Relaxed structures: Ga3AsSb2

In Ga3AsSb2, every Sb atom was replaced by P or Bi. Each began in the structure of Ga3AsSb2, and the atoms and the lattice relaxed within its symmetry.

Ga3AsBi2 (P3m1), relaxed in PBEsol (VASP):
{"group": "P3m1", "cell": {"a": 4.317, "c": 10.629}, "sites": [["As", "1a", 0, 0, 0.2505], ["Bi", "1b", "1/3", "2/3", 0.5734], ["Bi", "1c", "2/3", "1/3", 0.9238], ["Ga", "1a", 0, 0, 0.0195], ["Ga", "1b", "1/3", "2/3", 0.3148], ["Ga", "1c", "2/3", "1/3", 0.6679]]}

Ga3AsBi2 (P3m1), held on the lattice of Ga3AsSb2, relaxed in PBEsol (VASP):
{"group": "P3m1", "cell": {"a": 4.222, "c": 10.339}, "sites": [["As", "1a", 0, 0, 0.2523], ["Bi", "1b", "1/3", "2/3", 0.5727], ["Bi", "1c", "2/3", "1/3", 0.9238], ["Ga", "1a", 0, 0, 0.0196], ["Ga", "1b", "1/3", "2/3", 0.3138], ["Ga", "1c", "2/3", "1/3", 0.6677]]}
